Relaxed structures: Li2EuGeS4

In Li2EuGeS4, one Li atom in 8 was replaced by Co, Cd or Pb. All runs used one cell of 32 atoms, in which the atoms and the lattice relaxed.

Li2EuGeS4 (I-42m), spin-polarized, relaxed in HSE12s:
{"group": "I-42m", "cell": {"a": 6.529, "c": 7.802}, "sites": [["Eu", "2a", 0, 0, 0], ["Ge", "2b", 0, 0, 0.5], ["Li", "4d", 0, 0.5, 0.25], ["S", "8i", 0.1956, 0.1956, 0.6625]]}

Li2EuGeS4 (I-42m), spin-polarized, relaxed in HSE06:
{"group": "I-42m", "cell": {"a": 6.533, "c": 7.79}, "sites": [["Eu", "2a", 0, 0, 0], ["Ge", "2b", 0, 0, 0.5], ["Li", "4d", 0, 0.5, 0.25], ["S", "8i", 0.1962, 0.1962, 0.6629]]}

Co substituting for Li in Li2EuGeS4 (I-42m), 1 in 8, spin-polarized, relaxed in PBEsol:
{"group": "I-4", "cell": {"a": 9.115, "c": 14.83}, "sites": [["Co", "2b", 0, 0, 0.5], ["Eu", "8g", 0.2436, 0.245, 0.6252], ["Ge", "8g", 0.2449, 0.7488, 0.623], ["Li", "2a", 0, 0, 0], ["Li", "2c", 0, 0.5, 0.25], ["Li", "2d", 0, 0.5, 0.75], ["Li", "4e", 0, 0, 0.255], ["Li", "4f", 0, 0.5, 0.0041], ["S", "8g", 0.0454, 0.2536, 0.9606], ["S", "8g", 0.0488, 0.2295, 0.465], ["S", "8g", 0.0492, 0.747, 0.2047], ["S", "8g", 0.0505, 0.748, 0.7132]]}

Co substituting for Li in Li2EuGeS4 (I-42m), 1 in 8, spin-polarized, relaxed in r2SCAN (doubtful: the run may have ended in a false, metastable or unconverged electronic or spin state):
{"group": "I-4", "cell": {"a": 9.2, "c": 15.428}, "sites": [["Co", "2b", 0, 0, 0.5], ["Eu", "8g", 0.2469, 0.2489, 0.6255], ["Ge", "8g", 0.247, 0.7478, 0.6249], ["Li", "2a", 0, 0, 0], ["Li", "2c", 0, 0.5, 0.25], ["Li", "2d", 0, 0.5, 0.75], ["Li", "4e", 0, 0, 0.2526], ["Li", "4f", 0, 0.5, 0.0028], ["S", "8g", 0.05, 0.2528, 0.9578], ["S", "8g", 0.0518, 0.2375, 0.4572], ["S", "8g", 0.052, 0.7489, 0.2046], ["S", "8g", 0.052, 0.7482, 0.7089]]}

Cd substituting for Li in Li2EuGeS4 (I-42m), 1 in 8, spin-polarized, relaxed in PBEsol:
{"group": "I-4", "cell": {"a": 9.222, "c": 15.04}, "sites": [["Cd", "2b", 0, 0, 0.5], ["Eu", "8g", 0.2452, 0.2473, 0.1262], ["Ge", "8g", 0.2443, 0.2489, 0.8725], ["Li", "2a", 0, 0, 0], ["Li", "2c", 0, 0.5, 0.25], ["Li", "2d", 0, 0.5, 0.75], ["Li", "4e", 0, 0, 0.2525], ["Li", "4f", 0, 0.5, 0.5108], ["S", "8g", 0.0469, 0.7494, 0.7087], ["S", "8g", 0.0476, 0.249, 0.9603], ["S", "8g", 0.0495, 0.7514, 0.2126], ["S", "8g", 0.051, 0.2594, 0.4572]]}

Cd substituting for Li in Li2EuGeS4 (I-42m), 1 in 8, spin-polarized, relaxed in r2SCAN:
{"group": "I-4", "cell": {"a": 9.283, "c": 15.522}, "sites": [["Cd", "2b", 0, 0, 0.5], ["Eu", "8g", 0.2446, 0.2465, 0.1268], ["Ge", "8g", 0.245, 0.2496, 0.8728], ["Li", "2a", 0, 0, 0], ["Li", "2c", 0, 0.5, 0.25], ["Li", "2d", 0, 0.5, 0.75], ["Li", "4e", 0, 0, 0.2518], ["Li", "4f", 0, 0.5, 0.5083], ["S", "8g", 0.0491, 0.7498, 0.7062], ["S", "8g", 0.0506, 0.2492, 0.9578], ["S", "8g", 0.0524, 0.2582, 0.4549], ["S", "8g", 0.0528, 0.7512, 0.2098]]}

Pb substituting for Li in Li2EuGeS4 (I-42m), 1 in 8, spin-polarized, relaxed in PBEsol:
{"group": "I-4", "cell": {"a": 9.387, "c": 14.698}, "sites": [["Eu", "8g", 0.2473, 0.25, 0.1243], ["Ge", "8g", 0.2367, 0.7561, 0.1289], ["Li", "2a", 0, 0, 0], ["Li", "2c", 0, 0.5, 0.25], ["Li", "2d", 0, 0.5, 0.75], ["Li", "4e", 0, 0, 0.2715], ["Li", "4f", 0, 0.5, 0.5271], ["Pb", "2b", 0, 0, 0.5], ["S", "8g", 0.0462, 0.7578, 0.219], ["S", "8g", 0.0523, 0.2456, 0.9593], ["S", "8g", 0.0595, 0.7437, 0.708], ["S", "8g", 0.0611, 0.2849, 0.458]]}

Pb substituting for Li in Li2EuGeS4 (I-42m), 1 in 8, spin-polarized, relaxed in r2SCAN:
{"group": "I-4", "cell": {"a": 9.485, "c": 15.136}, "sites": [["Eu", "8g", 0.2452, 0.2484, 0.1247], ["Ge", "8g", 0.2377, 0.7559, 0.1286], ["Li", "2a", 0, 0, 0], ["Li", "2c", 0, 0.5, 0.25], ["Li", "2d", 0, 0.5, 0.75], ["Li", "4e", 0, 0, 0.2665], ["Li", "4f", 0, 0.5, 0.5208], ["Pb", "2b", 0, 0, 0.5], ["S", "8g", 0.0506, 0.7572, 0.2162], ["S", "8g", 0.0549, 0.2448, 0.9565], ["S", "8g", 0.062, 0.7451, 0.7055], ["S", "8g", 0.0637, 0.2839, 0.4556]]}
